Orthorhombic Ge7SnSi2 from first principles

Ge7SnSi2 was built from Ge7Si3 (Imm2; itself made from Ge by substitution) by replacing 33.3% of the Si by Sn in an ordered pattern.

We optimised the atoms and lattice with plane-wave PBEsol in GPAW, keeping the symmetry. We then ran the hybrid PBE0@PBE (GPAW) and r2SCAN+rVV10 (VASP) on the result. For comparison we relaxed it with the machine-learned potential PET-OMat-S.

Computing times, on virtual CPUs of a shared server
Method | k-points | One run
PBEsol (GPAW) | 8×8×8 | 11 min on 8 CPUs
r2SCAN+rVV10 (VASP) | 8×8×8 | not given
PBE0@PBE (GPAW) | 5×5×5 | 27 min on 8 CPUs
PET-OMat-S | n/a | under 1 s on 1 CPU
One run is the wall time to compute the 10-atom cell from scratch, at fixed geometry with those k-points, plus any analysis of its bands, orbitals and charges, which differs between methods.

data_Ge7SnSi2
_symmetry_space_group_name_H-M 'Imm2'
_symmetry_Int_Tables_number 44
_cell_length_a 4.039
_cell_length_b 20.233
_cell_length_c 5.719
_cell_angle_alpha 90
_cell_angle_beta 90
_cell_angle_gamma 90
loop_
_atom_site_label
_atom_site_fract_x
_atom_site_fract_y
_atom_site_fract_z
Sn1 0.5 0 0.2531
Si1 0 0.3943 0.007
Ge1 0 0 0.9708
Ge2 0 0.1032 0.7432
Ge3 0 0.1998 0.007
Ge4 0 0.299 0.7559

At 0 K, PET-OMat-S finds no imaginary vibration in a supercell of 80 atoms. In PBEsol it is unstable against its elements.

Property | Method and value
Band gap (eV) | PBEsol gives 0.14, PBE0@PBE gives 1.27, r2SCAN+rVV10 gives 0.44
Formation energy (eV/atom) | PBEsol gives 0.038, PET-OMat-S gives 0.042
Volume per atom (Å³) | PBEsol gives 23.37, PET-OMat-S gives 24.25
Bulk modulus (GPa) | PET-OMat-S gives 58